Relaxed structures: ZrTi2Pt3Si3

In ZrTi2Pt3Si3, every Pt atom was replaced by Ni or Pd. Each began in the structure of ZrTi2Pt3Si3, and the atoms and the lattice relaxed within its symmetry.

ZrTi2Ni3Si3 (P3m1), relaxed in PBEsol (our DFT code):
{"group": "P3m1", "cell": {"a": 3.955, "c": 9.735}, "sites": [["Ni", "1a", 0, 0, 0.7588], ["Ni", "1b", "1/3", "2/3", 0.081], ["Ni", "1c", "2/3", "1/3", 0.4066], ["Si", "1a", 0, 0, 0.0022], ["Si", "1b", "1/3", "2/3", 0.3233], ["Si", "1c", "2/3", "1/3", 0.6771], ["Ti", "1b", "1/3", "2/3", 0.8369], ["Ti", "1c", "2/3", "1/3", 0.1636], ["Zr", "1a", 0, 0, 0.5006]]}

ZrTi2Ni3Si3 (P3m1), relaxed in SCAN+rVV10 (VASP):
{"group": "P3m1", "cell": {"a": 3.958, "c": 9.751}, "sites": [["Ni", "1a", 0, 0, 0.7588], ["Ni", "1b", "1/3", "2/3", 0.0815], ["Ni", "1c", "2/3", "1/3", 0.4057], ["Si", "1a", 0, 0, 0.0021], ["Si", "1b", "1/3", "2/3", 0.3231], ["Si", "1c", "2/3", "1/3", 0.6774], ["Ti", "1b", "1/3", "2/3", 0.837], ["Ti", "1c", "2/3", "1/3", 0.1642], ["Zr", "1a", 0, 0, 0.5001]]}

ZrTi2Pd3Si3 (P3m1), relaxed in PBEsol (our DFT code):
{"group": "P3m1", "cell": {"a": 4.161, "c": 10.215}, "sites": [["Pd", "1a", 0, 0, 0.7585], ["Pd", "1b", "1/3", "2/3", 0.0811], ["Pd", "1c", "2/3", "1/3", 0.408], ["Si", "1a", 0, 0, 0.0032], ["Si", "1b", "1/3", "2/3", 0.3252], ["Si", "1c", "2/3", "1/3", 0.6735], ["Ti", "1b", "1/3", "2/3", 0.8356], ["Ti", "1c", "2/3", "1/3", 0.1634], ["Zr", "1a", 0, 0, 0.5013]]}

ZrTi2Pd3Si3 (P3m1), relaxed in r2SCAN (our DFT code):
{"group": "P3m1", "cell": {"a": 4.185, "c": 10.277}, "sites": [["Pd", "1a", 0, 0, 0.7588], ["Pd", "1b", "1/3", "2/3", 0.0811], ["Pd", "1c", "2/3", "1/3", 0.4077], ["Si", "1a", 0, 0, 0.0032], ["Si", "1b", "1/3", "2/3", 0.3251], ["Si", "1c", "2/3", "1/3", 0.6738], ["Ti", "1b", "1/3", "2/3", 0.8358], ["Ti", "1c", "2/3", "1/3", 0.1635], ["Zr", "1a", 0, 0, 0.5011]]}

ZrTi2Pd3Si3 (P3m1), relaxed in SCAN+rVV10 (VASP):
{"group": "P3m1", "cell": {"a": 4.162, "c": 10.24}, "sites": [["Pd", "1a", 0, 0, 0.7587], ["Pd", "1b", "1/3", "2/3", 0.0813], ["Pd", "1c", "2/3", "1/3", 0.4072], ["Si", "1a", 0, 0, 0.0027], ["Si", "1b", "1/3", "2/3", 0.3246], ["Si", "1c", "2/3", "1/3", 0.6742], ["Ti", "1b", "1/3", "2/3", 0.8365], ["Ti", "1c", "2/3", "1/3", 0.1636], ["Zr", "1a", 0, 0, 0.5011]]}

ZrTi2Ni3Si3 (P3m1), held on the lattice of ZrTi2Pt3Si3, relaxed in HSE06 (our DFT code):
{"group": "P3m1", "cell": {"a": 4.189, "c": 10.3}, "sites": [["Ni", "1a", 0, 0, 0.7596], ["Ni", "1b", "1/3", "2/3", 0.0817], ["Ni", "1c", "2/3", "1/3", 0.4042], ["Si", "1a", 0, 0, 0.0018], ["Si", "1b", "1/3", "2/3", 0.323], ["Si", "1c", "2/3", "1/3", 0.6787], ["Ti", "1b", "1/3", "2/3", 0.8381], ["Ti", "1c", "2/3", "1/3", 0.1646], ["Zr", "1a", 0, 0, 0.4982]]}

ZrTi2Ni3Si3 (P3m1), held on the lattice of ZrTi2Pt3Si3, relaxed in PBEsol (our DFT code):
{"group": "P3m1", "cell": {"a": 4.181, "c": 10.284}, "sites": [["Ni", "1a", 0, 0, 0.759], ["Ni", "1b", "1/3", "2/3", 0.0817], ["Ni", "1c", "2/3", "1/3", 0.4047], ["Si", "1a", 0, 0, 0.0016], ["Si", "1b", "1/3", "2/3", 0.3235], ["Si", "1c", "2/3", "1/3", 0.6786], ["Ti", "1b", "1/3", "2/3", 0.8378], ["Ti", "1c", "2/3", "1/3", 0.1643], ["Zr", "1a", 0, 0, 0.4988]]}

ZrTi2Ni3Si3 (P3m1), held on the lattice of ZrTi2Pt3Si3, relaxed in r2SCAN (our DFT code):
{"group": "P3m1", "cell": {"a": 4.201, "c": 10.34}, "sites": [["Ni", "1a", 0, 0, 0.7596], ["Ni", "1b", "1/3", "2/3", 0.0818], ["Ni", "1c", "2/3", "1/3", 0.4036], ["Si", "1a", 0, 0, 0.0015], ["Si", "1b", "1/3", "2/3", 0.3231], ["Si", "1c", "2/3", "1/3", 0.6796], ["Ti", "1b", "1/3", "2/3", 0.8383], ["Ti", "1c", "2/3", "1/3", 0.1643], ["Zr", "1a", 0, 0, 0.4982]]}

ZrTi2Ni3Si3 (P3m1), held on the lattice of ZrTi2Pt3Si3, relaxed in SCAN+rVV10 (VASP):
{"group": "P3m1", "cell": {"a": 4.168, "c": 10.275}, "sites": [["Ni", "1a", 0, 0, 0.7594], ["Ni", "1b", "1/3", "2/3", 0.0824], ["Ni", "1c", "2/3", "1/3", 0.4027], ["Si", "1a", 0, 0, 0.002], ["Si", "1b", "1/3", "2/3", 0.3228], ["Si", "1c", "2/3", "1/3", 0.6799], ["Ti", "1b", "1/3", "2/3", 0.8384], ["Ti", "1c", "2/3", "1/3", 0.164], ["Zr", "1a", 0, 0, 0.4983]]}
